Computed properties of KBaI3 (Cmcm)

This crystal was derived from KSrI3 (Cmcm) by replacing Sr by Ba.

How was it computed?
r2SCAN: meta-GGA DFT (our DFT code), gave the structure
HSE06: hybrid DFT (VASP), at the r2SCAN geometry
PBEsol: plane-wave DFT (our DFT code), relaxed for itself

Computing times, on virtual CPUs of a shared AMD EPYC server
Method | k-points | One run
r2SCAN (our DFT code) | 5×5×2 | 88 s on 1 CPU
PBEsol (our DFT code) | 5×5×2 | 58 s on 1 CPU
r2SCAN+rVV10+SOC (our DFT code) | 5×5×2 | 52 s on 4 CPUs
B3LYP (our DFT code) | 3×3×1 | 43 s on 2 CPUs
HSE06 (VASP) | 3×3×1 | not given
One run is the wall time to compute the 10-atom cell from scratch, at fixed geometry with those k-points, plus any analysis of its bands, orbitals and charges, which differs between methods.

Spin-orbit coupling is left out of the properties listed below, though the crystal holds I. The formation energy's elemental references include the I2 molecule.

Where are the atoms?
data_KBaI3
_symmetry_space_group_name_H-M 'Cmcm'
_symmetry_Int_Tables_number 63
_cell_length_a 4.917
_cell_length_b 15.867
_cell_length_c 12.397
_cell_angle_alpha 90
_cell_angle_beta 90
_cell_angle_gamma 90
loop_
_atom_site_label
_atom_site_fract_x
_atom_site_fract_y
_atom_site_fract_z
K1 0 0.248 0.75
Ba1 0 0 0
I1 0 0.0926 0.25
I2 0 0.3572 0.0696

What does the calculation predict?
Property | Method and value
Band gap (eV) | r2SCAN gives 4.01, HSE06 gives 4.58, PBEsol gives 3.44
Formation energy (eV/atom) | r2SCAN gives −2.047, PBEsol gives −1.830
Volume per atom (Å³) | r2SCAN gives 48.36, PBEsol gives 45.95
Harmonic-mean electron mass (m_e) | r2SCAN gives 0.751, PBEsol gives 0.720
Harmonic-mean hole mass (m_e) | r2SCAN gives 1.29, PBEsol gives 1.14
Mean electronic permittivity | r2SCAN gives 3.11, PBEsol gives 3.46

In r2SCAN the gap is indirect; the valence edge is mainly I p; the conduction edge is mainly Ba d. Local-orbital PBEsol in the program GPAW disagrees on the harmonic-mean electron mass, giving 0.962 m_e.

What is known of its stability?
At 0 K, r2SCAN finds a vibration that is very soft or unstable.